Relaxed structures from a DFT study of Ge (Fd-3m) with B on 1.85% of the Ge sites (8.1×10²⁰ cm⁻³); periodic array of neutral dopants, at the undoped r2SCAN lattice

They can include metastable forms, forms that only their symmetry keeps from distorting, and reference structures, such as a clean host or a free molecule. Many lattices were held, and may come from another functional.

A doped cell (Ge53B), relaxed in r2SCAN on the undoped crystal's lattice:
{"group": "F-43m", "cell": {"a": 17.029}, "sites": [["B", "4c", 0.25, 0.25, 0.25], ["Ge", "4a", 0, 0, 0], ["Ge", "16e", 0.0832, 0.0832, 0.5832], ["Ge", "16e", 0.0835, 0.0835, 0.9165], ["Ge", "16e", 0.1667, 0.1667, 0.6667], ["Ge", "16e", 0.1762, 0.1762, 0.3238], ["Ge", "24f", 0, 0, 0.3328], ["Ge", "24g", 0.0828, 0.25, 0.75], ["Ge", "48h", 0.0007, 0.1665, 0.1665], ["Ge", "48h", 0.0858, 0.0858, 0.2511]]}
